Au2AgIn2Bi (R3m)

This crystal was modelled from Au2AgIn2Sb (R3m; itself made from AuIn2 by substitution) by replacing Sb by Bi.

The geometry is from r2SCAN (VASP, 450 eV cutoff) under symmetry constraints. Values from PBEsol (VASP) and the machine-learned potential PET-OMat-S follow a separate relaxation.

Computing times, on virtual CPUs of a shared Intel Xeon server
Method | k-points | One run
r2SCAN (VASP) | 9×9×9 | not given
r2SCAN (GPAW) | 9×9×9 | 11 min on 8 CPUs
PBEsol (VASP) | 9×9×9 | not given
MGGAC (VASP) | 9×9×9 | not given
LAK (VASP) | 9×9×9 | not given
HSE06 (VASP) | 8×8×8 | not given
PET-OMat-S | n/a | under 1 s on 1 CPU
One run is the wall time to compute the 6-atom cell from scratch, at fixed geometry with those k-points, plus any analysis of its bands, orbitals and charges, which differs between methods. HSE06 (VASP) takes its exact exchange from every second k-point along each axis.

The density of states is a broadened average over interpolated bands, and can be 20% or more from the value at the Fermi level itself. The k-mesh alone can make changes of about 3% in the density of states, so its trend here is hardly resolved.

The crystal is trigonal, R3m (No. 160, hexagonal axes), with a = 4.640 Å, c = 23.326 Å. Its sites are Ag 3a (0, 0, 0.8734); In 3a (0, 0, 0.1313), 3a (0, 0, 0.3768); Bi 3a (0, 0, 0.6179); Au 3a (0, 0, 0.0054), 3a (0, 0, 0.4951).

Method | Formation energy (eV/atom) | Volume per atom (Å³) | Bulk modulus (GPa) | Density of states at E_F (states/eV per atom)
r2SCAN | −0.149 | 24.16 | n/a | 0.34
PBEsol | −0.120 | 23.54 | n/a | 0.34
PET-OMat-S | −0.129 | 24.88 | 60 | n/a

It has no band gap in r2SCAN. It has none in HSE06 either.

At 0 K, PET-OMat-S finds no imaginary vibration in a supercell of 48 atoms.